Relaxed structures: Ca2Au2Pb

Films of Ca2Au2Pb with (100) faces were cut to different thicknesses. Each has the bulk's composition, and bare surfaces. The in-plane lattice was held at the bulk's, and all atoms relaxed.

Ca2Au2Pb (P4/mbm), relaxed in PBEsol (Quantum ESPRESSO):
{"group": "P4/mbm", "cell": {"a": 7.918, "c": 3.858}, "sites": [["Au", "4g", 0.1242, 0.6242, 0], ["Ca", "4h", 0.1731, 0.3268, 0.5], ["Pb", "2a", 0, 0, 0]]}

The (100) surface of Ca2Au2Pb (P4/mbm), 4.0 Å film, relaxed in PBEsol (Quantum ESPRESSO):
5
Lattice="7.9171 0 0 0 3.8587 0 0 0 15.7459" pbc="T T F"
Au 5.04 0 6.818
Ca 2.565 1.929 6.777
Pb 0 0 7.873
Au 2.877 0 8.928
Ca 5.352 1.929 8.969

The (100) surface of Ca2Au2Pb (P4/mbm), 7.9 Å film, relaxed in PBEsol (Quantum ESPRESSO):
10
Lattice="7.9171 0 0 0 3.8587 0 0 0 19.7093" pbc="T T F"
Ca 2.56 1.929 6.733
Au 4.967 0 6.923
Pb 7.888 0 7.798
Au 2.985 0 8.973
Ca 5.352 1.929 9.187
Ca 1.393 1.929 10.522
Au 6.943 0 10.737
Pb 3.929 0 11.912
Au 1.008 0 12.786
Ca 6.519 1.929 12.977

The (100) surface of Ca2Au2Pb (P4/mbm), 11.9 Å film, relaxed in PBEsol (Quantum ESPRESSO):
15
Lattice="7.9171 0 0 0 3.8587 0 0 0 23.6727" pbc="T T F"
Ca 2.486 1.929 6.755
Au 4.945 0 6.961
Pb 7.822 0 7.863
Au 2.902 0 8.905
Ca 5.297 1.929 9.24
Ca 1.399 1.929 10.556
Au 7.005 0 10.761
Pb 3.959 0 11.836
Au 0.912 0 12.912
Ca 6.518 1.929 13.116
Ca 2.62 1.929 14.432
Au 5.015 0 14.768
Pb 0.095 0 15.81
Au 2.972 0 16.712
Ca 5.431 1.929 16.918
